Crystal record: TiAu3Al8 (C222)

This crystal was built from TiCu3Al8 (C222; itself made from Al2Cu by substitution) by replacing Cu by Pt, then replacing Pt by Au.

PBEsol: plane-wave DFT (VASP), gave the structure
MACE-MPA-0: machine-learned potential, relaxed for itself

Computing times, on virtual CPUs of a shared server
Method | k-points | One run
PBEsol (VASP) | 7×7×4 | 3.1 min on 2 CPUs
SCAN (VASP) | 7×7×4 | 3.8 min on 6 CPUs
MACE-MPA-0 | n/a | under 1 s on 1 CPU
One run is the wall time to compute the 12-atom cell from scratch, at fixed geometry with those k-points, plus any analysis of its bands, orbitals and charges, which differs between methods.

A machine-learned potential finds that this structure, once disturbed, distorts and gains at least 103 meV per atom. The density of states is a broadened average over interpolated bands, and can be 20% or more from the value at the Fermi level itself.

Method | Formation energy (eV/atom) | Volume per atom (Å³) | Density of states within 0.4 eV of E_F (states/eV per atom)
PBEsol | −0.168 | 17.36 | 0.40
MACE-MPA-0 | −0.153 | 17.87 | n/a

It has no band gap in PBEsol.

At 0 K, MACE-MPA-0 finds it unstable, with imaginary vibration at the zone centre (down to 48i cm⁻¹).

data_TiAu3Al8
_symmetry_space_group_name_H-M 'C222'
_symmetry_Int_Tables_number 21
_cell_length_a 5.314
_cell_length_b 9.126
_cell_length_c 8.592
_cell_angle_alpha 90
_cell_angle_beta 90
_cell_angle_gamma 90
loop_
_atom_site_label
_atom_site_fract_x
_atom_site_fract_y
_atom_site_fract_z
Al1 0.2585 0.102 0.2494
Al2 0.25 0.25 0.571
Al3 0.25 0.75 0.1053
Ti1 0 0.5 0.5
Au1 0 0.5 0
Au2 0 0 0
Au3 0 0 0.5